Relaxed structures: TaCr5

In TaCr5, a fraction x of the Cr atoms was replaced by Mn. Every composition used one cell of 6 atoms with 5 of these sites, and the atoms and the lattice relaxed.

TaCr5 (Cmmm), relaxed in r2SCAN:
{"group": "Cmmm", "cell": {"a": 4.159, "b": 12.309, "c": 2.926}, "sites": [["Cr", "2c", 0, 0.5, 0.5], ["Cr", "4i", 0, 0.3303, 0], ["Cr", "4j", 0, 0.1755, 0.5], ["Ta", "2a", 0, 0, 0]]}

TaMn2Cr3 (Amm2), relaxed in r2SCAN:
{"group": "Amm2", "cell": {"a": 2.908, "b": 4.093, "c": 12.287}, "sites": [["Cr", "2a", 0, 0, 0.3306], ["Cr", "2a", 0, 0, 0.672], ["Cr", "2b", 0.5, 0, 0.8244], ["Mn", "2b", 0.5, 0, 0.1725], ["Mn", "2b", 0.5, 0, 0.4995], ["Ta", "2a", 0, 0, 0.001]]}

TaMn3Cr2 (Cmmm), spin-polarized, relaxed in r2SCAN (doubtful):
{"group": "Cmmm", "cell": {"a": 4.328, "b": 13.138, "c": 3.07}, "sites": [["Cr", "4i", 0, 0.3307, 0], ["Mn", "2c", 0, 0.5, 0.5], ["Mn", "4j", 0, 0.1687, 0.5], ["Ta", "2a", 0, 0, 0]]}

TaMn4Cr (Amm2), spin-polarized, relaxed in r2SCAN (doubtful):
{"group": "Amm2", "cell": {"a": 3.238, "b": 4.225, "c": 12.913}, "sites": [["Cr", "2a", 0, 0, 0.3302], ["Mn", "2a", 0, 0, 0.6609], ["Mn", "2b", 0.5, 0, 0.1731], ["Mn", "2b", 0.5, 0, 0.4949], ["Mn", "2b", 0.5, 0, 0.834], ["Ta", "2a", 0, 0, 0.0069]]}

TaMn5 (Cmmm), spin-polarized, relaxed in r2SCAN (doubtful):
{"group": "Cmmm", "cell": {"a": 4.183, "b": 12.407, "c": 3.045}, "sites": [["Mn", "2c", 0, 0.5, 0.5], ["Mn", "4i", 0, 0.3283, 0], ["Mn", "4j", 0, 0.1668, 0.5], ["Ta", "2a", 0, 0, 0]]}
